Relaxed structures: Hf3ZrSe7Te

Sheets with different numbers of (100) layers were taken from layered Hf3ZrSe7Te, stacked as in the bulk. Indices refer to the conventional cell of the ordered crystal (Cm). Each sheet stands free in vacuum, and its atoms and in-plane lattice relaxed.

A sheet of Hf3ZrSe7Te (Cm), 1 layer, relaxed in PBE+D3(BJ) (VASP):
12
Lattice="3.7463 0 0 0 13.0183 0 0 0 16.4526" pbc="T T F"
Te 1.873 1.123 6.442
Se 0 4.386 6.784
Se 1.873 7.576 6.793
Se 0 10.781 6.768
Zr 0 12.984 8.345
Hf 1.873 3.309 8.358
Hf 0 6.525 8.385
Hf 1.873 9.744 8.354
Se 0 2.169 9.883
Se 1.873 11.912 9.913
Se 1.873 5.43 9.955
Se 0 8.68 9.952

A sheet of Hf3ZrSe7Te (Cm), 2 layers, relaxed in PBE+D3(BJ) (VASP):
24
Lattice="3.7368 0 0 0 12.9942 0 0 0 22.6281" pbc="T T F"
Te 1.868 1.132 6.424
Se 0 10.754 6.741
Se 0 4.357 6.791
Se 1.868 7.537 6.778
Hf 1.868 9.712 8.321
Zr 0 12.956 8.319
Hf 1.868 3.29 8.378
Hf 0 6.495 8.381
Se 0 2.14 9.896
Se 0 8.656 9.928
Se 1.868 11.885 9.884
Se 1.868 5.414 9.962
Te 0 10.856 12.697
Se 0 4.323 12.932
Se 1.868 7.544 12.946
Se 1.868 1.107 12.957
Hf 1.868 3.266 14.519
Hf 0 6.48 14.512
Hf 0 0.061 14.565
Zr 1.868 9.711 14.582
Se 0 2.203 16.118
Se 1.868 5.406 16.103
Se 0 8.607 16.134
Se 1.868 11.928 16.104
